Relaxed structures: Mg2Sn2As3

Films of Mg2Sn2As3 with (11-20) faces were cut to different thicknesses. Each has the bulk's composition, and bare surfaces. The in-plane lattice was held at the bulk's, and all atoms relaxed.

The (11-20) surface of Mg2Sn2As3 (R3m), 4.1 Å film, relaxed in PBE:
14
Lattice="12.0153 0 0 -1.3689 6.8898 0 0 0 15.028" pbc="T T F"
Sn 10.461 1.873 5.809
As 1.557 2.773 6.156
As 6.044 0.135 6.386
As 9.195 4.207 6.681
Mg -0.082 4.63 6.998
Mg 6.821 5.595 7.389
Sn 3.266 4.901 7.46
Sn 3.951 1.456 7.568
Mg 7.505 2.15 7.639
Mg 0.603 1.185 8.031
As 9.879 0.762 8.347
As 5.36 3.58 8.642
As 0.872 6.218 8.872
Sn 9.777 5.318 9.219

The (11-20) surface of Mg2Sn2As3 (R3m), 8.1 Å film, relaxed in PBE:
28
Lattice="12.0153 0 0 -1.3689 6.8898 0 0 0 19.0841" pbc="T T F"
Sn 10.132 1.368 6.04
Sn 3.717 1.562 6.257
As 0.694 2.154 6.3
As 9.162 4.023 6.361
As 6.443 0.486 6.56
Mg -0.063 4.533 6.734
Mg 6.83 5.348 6.736
Mg 7.632 2.426 8.042
As 1.353 6.473 8.005
As 4.971 3.473 8.059
Sn 3.955 5.974 8.491
As 9.26 0.041 8.613
Mg 1.228 1.797 8.814
Sn 9.893 5.126 8.81
Sn 10.578 1.681 10.274
Mg 0.544 5.242 10.27
As 8.575 3.486 10.471
Sn 4.64 2.529 10.593
As 5.656 0.028 11.025
Mg 6.948 5.871 11.042
As 2.038 3.028 11.079
Mg 7.514 1.903 12.348
Mg 0.622 1.088 12.35
As 5.758 3.931 12.524
As 9.847 0.578 12.723
Sn 3.033 5.007 12.827
As 0.009 5.599 12.784
Sn 9.448 4.813 13.044
